Relaxed structures: ZnHfN2

The crystal structure of ZnHfN2 was changed from P3m1 to I-42d or I41/amd. The composition was held, and the atoms and the lattice relaxed within each structure's symmetry.

ZnHfN2 (P3m1), relaxed in r2SCAN (VASP):
{"group": "P3m1", "cell": {"a": 3.239, "c": 5.28}, "sites": [["Hf", "1b", "1/3", "2/3", 0.4494], ["N", "1a", 0, 0, 0.6339], ["N", "1c", "2/3", "1/3", 0.1962], ["Zn", "1a", 0, 0, 0.0002]]}

ZnHfN2 (P3m1), relaxed in LDA (SIESTA):
{"group": "P3m1", "cell": {"a": 3.203, "c": 5.217}, "sites": [["Hf", "1b", "1/3", "2/3", 0.449], ["N", "1a", 0, 0, 0.6347], ["N", "1c", "2/3", "1/3", 0.1942], ["Zn", "1a", 0, 0, 0.0018]]}

ZnHfN2 (I41/amd), unstable to distortion according to a learned potential, relaxed in LDA (SIESTA):
{"group": "I4_1/amd", "origin": 2, "cell": {"a": 4.334, "c": 9.165}, "sites": [["Hf", "4b", 0, 0.25, 0.375], ["N", "8e", 0, 0.25, 0.1386], ["Zn", "4a", 0, 0.25, 0.875]]}
